Relaxed structures: Ca2LaAgSe4

In Ca2LaAgSe4, every Ag atom was replaced by Na, Cu or Au. Each began in the structure of Ca2LaAgSe4, and the atoms and the lattice relaxed within its symmetry.

Ca2LaAgSe4 (Cmmm), unstable to distortion according to a learned potential, relaxed in PBEsol (VASP):
{"group": "Cmmm", "cell": {"a": 8.093, "b": 11.852, "c": 4.241}, "sites": [["Ag", "2c", 0, 0.5, 0.5], ["Ca", "4e", 0.25, 0.25, 0], ["La", "2d", 0, 0, 0.5], ["Se", "4g", 0.2418, 0.5, 0], ["Se", "4j", 0, 0.2503, 0.5]]}

Ca2LaAgSe4 (Cmmm), unstable to distortion according to a learned potential, relaxed in r2SCAN (VASP):
{"group": "Cmmm", "cell": {"a": 8.262, "b": 12.001, "c": 4.286}, "sites": [["Ag", "2c", 0, 0.5, 0.5], ["Ca", "4e", 0.25, 0.25, 0], ["La", "2d", 0, 0, 0.5], ["Se", "4g", 0.2454, 0.5, 0], ["Se", "4j", 0, 0.2495, 0.5]]}

Ca2LaNaSe4 (Cmmm), relaxed in PBEsol (VASP):
{"group": "Cmmm", "cell": {"a": 8.366, "b": 11.915, "c": 4.246}, "sites": [["Ca", "4e", 0.25, 0.25, 0], ["La", "2c", 0, 0.5, 0.5], ["Na", "2d", 0, 0, 0.5], ["Se", "4g", 0.2467, 0.5, 0], ["Se", "4j", 0, 0.251, 0.5]]}

Ca2LaNaSe4 (Cmmm), relaxed in r2SCAN (VASP):
{"group": "Cmmm", "cell": {"a": 8.459, "b": 12.04, "c": 4.287}, "sites": [["Ca", "4e", 0.25, 0.25, 0], ["La", "2d", 0, 0, 0.5], ["Na", "2c", 0, 0.5, 0.5], ["Se", "4g", 0.2471, 0, 0], ["Se", "4j", 0, 0.2491, 0.5]]}

Ca2LaCuSe4 (Cmmm), unstable to distortion according to a learned potential, relaxed in PBEsol (VASP):
{"group": "Cmmm", "cell": {"a": 7.934, "b": 11.76, "c": 4.16}, "sites": [["Ca", "4e", 0.25, 0.25, 0], ["Cu", "2d", 0, 0, 0.5], ["La", "2c", 0, 0.5, 0.5], ["Se", "4g", 0.2269, 0, 0], ["Se", "4j", 0, 0.2469, 0.5]]}

Ca2LaCuSe4 (Cmmm), unstable to distortion according to a learned potential, relaxed in r2SCAN (VASP):
{"group": "Cmmm", "cell": {"a": 8.074, "b": 11.942, "c": 4.207}, "sites": [["Ca", "4e", 0.25, 0.25, 0], ["Cu", "2d", 0, 0, 0.5], ["La", "2c", 0, 0.5, 0.5], ["Se", "4g", 0.2303, 0, 0], ["Se", "4j", 0, 0.2489, 0.5]]}

Ca2LaAuSe4 (Cmmm), unstable to distortion according to a learned potential, relaxed in PBEsol (VASP):
{"group": "Cmmm", "cell": {"a": 7.902, "b": 12.198, "c": 4.223}, "sites": [["Au", "2d", 0, 0, 0.5], ["Ca", "4e", 0.25, 0.25, 0], ["La", "2c", 0, 0.5, 0.5], ["Se", "4g", 0.2315, 0, 0], ["Se", "4j", 0, 0.2586, 0.5]]}

Ca2LaAuSe4 (Cmmm), unstable to distortion according to a learned potential, relaxed in r2SCAN (VASP):
{"group": "Cmmm", "cell": {"a": 8.042, "b": 12.413, "c": 4.259}, "sites": [["Au", "2d", 0, 0, 0.5], ["Ca", "4e", 0.25, 0.25, 0], ["La", "2c", 0, 0.5, 0.5], ["Se", "4g", 0.2335, 0, 0], ["Se", "4j", 0, 0.2609, 0.5]]}

Ca2LaNaSe4 (Cmmm), held on the lattice of Ca2LaAgSe4, relaxed in HSE06 (VASP):
{"group": "Cmmm", "cell": {"a": 8.278, "b": 12.003, "c": 4.284}, "sites": [["Ca", "4e", 0.25, 0.25, 0], ["La", "2c", 0, 0.5, 0.5], ["Na", "2d", 0, 0, 0.5], ["Se", "4g", 0.2487, 0.5, 0], ["Se", "4j", 0, 0.2514, 0.5]]}

Ca2LaNaSe4 (Cmmm), held on the lattice of Ca2LaAgSe4, relaxed in PBEsol (VASP):
{"group": "Cmmm", "cell": {"a": 8.093, "b": 11.853, "c": 4.241}, "sites": [["Ca", "4e", 0.25, 0.25, 0], ["La", "2d", 0, 0, 0.5], ["Na", "2c", 0, 0.5, 0.5], ["Se", "4g", 0.249, 0.5, 0], ["Se", "4j", 0, 0.2494, 0.5]]}

Ca2LaNaSe4 (Cmmm), held on the lattice of Ca2LaAgSe4, relaxed in r2SCAN (VASP):
{"group": "Cmmm", "cell": {"a": 8.259, "b": 12.007, "c": 4.285}, "sites": [["Ca", "4e", 0.25, 0.25, 0], ["La", "2d", 0, 0, 0.5], ["Na", "2c", 0, 0.5, 0.5], ["Se", "4g", 0.2499, 0.5, 0], ["Se", "4j", 0, 0.2492, 0.5]]}
